Relaxed structures: Ga2AlAsSb2

Films of Ga2AlAsSb2 with (11-20) faces were cut to different thicknesses. Each has the bulk's composition, and bare surfaces. Indices refer to the conventional cell of the ordered crystal (P3m1). The in-plane lattice was held at the bulk's, and all atoms relaxed.

Ga2AlAsSb2 (P3m1), relaxed in PBE (GPAW):
{"group": "P3m1", "cell": {"a": 4.299, "c": 10.488}, "sites": [["Al", "1a", 0, 0, 0.6791], ["As", "1a", 0, 0, 0.916], ["Ga", "1b", "1/3", "2/3", 0.988], ["Ga", "1c", "2/3", "1/3", 0.3336], ["Sb", "1b", "1/3", "2/3", 0.2442], ["Sb", "1c", "2/3", "1/3", 0.589]]}

The (11-20) surface of Ga2AlAsSb2 (P3m1), 4.3 Å film, relaxed in PBE (GPAW):
12
Lattice="10.4885 0 0 0 7.4466 0 0 0 15.1503" pbc="T T F"
Sb 4.465 0.997 6.126
Sb 8.03 3.583 6.146
As 1.026 6.011 6.427
Ga 6.864 1.437 7.239
Ga 10.427 3.937 7.283
Al 3.275 6.374 7.352
Al 3.275 2.651 7.798
Ga 10.427 0.214 7.868
Ga 6.864 5.16 7.911
As 1.026 2.287 8.723
Sb 4.465 4.72 9.024
Sb 8.03 7.307 9.005

The (11-20) surface of Ga2AlAsSb2 (P3m1), 6.5 Å film, relaxed in PBE (GPAW):
18
Lattice="10.4885 0 0 0 7.4466 0 0 0 17.3006" pbc="T T F"
Sb 4.255 1.293 6.177
Sb 7.934 3.767 6.177
As 0.869 6.186 6.414
Ga 6.835 1.435 6.868
Ga 10.474 3.922 6.999
Al 3.251 6.4 6.956
Al 3.526 2.204 8.65
As 1.008 2.299 8.65
Sb 4.491 4.742 8.65
Ga 7.22 4.688 8.65
Ga 0.262 7.253 8.65
Sb 8.028 7.274 8.65
Ga 10.474 3.922 10.302
Al 3.251 6.4 10.345
Ga 6.835 1.435 10.432
As 0.869 6.186 10.887
Sb 4.255 1.293 11.124
Sb 7.934 3.767 11.124

The (11-20) surface of Ga2AlAsSb2 (P3m1), 8.6 Å film, relaxed in PBE (GPAW):
24
Lattice="10.4885 0 0 0 7.4466 0 0 0 19.451" pbc="T T F"
Sb 4.278 1.274 6.095
Sb 7.945 3.766 6.127
As 0.843 6.195 6.463
Ga 6.814 1.495 6.947
Al 3.207 6.471 7.049
Ga 10.421 3.958 7.136
Al 3.488 2.303 8.468
Ga 7.101 4.812 8.473
Ga 0.198 7.344 8.608
As 0.991 2.352 8.73
Sb 4.413 4.817 8.722
Sb 7.987 7.338 8.72
Sb 4.413 1.094 10.729
Sb 7.987 3.614 10.731
As 0.991 6.075 10.721
Ga 0.198 3.621 10.843
Ga 7.101 1.089 10.978
Al 3.488 6.027 10.983
Ga 10.421 0.235 12.315
Al 3.207 2.748 12.402
Ga 6.814 5.219 12.503
As 0.843 2.472 12.988
Sb 7.945 0.042 13.324
Sb 4.278 4.998 13.356
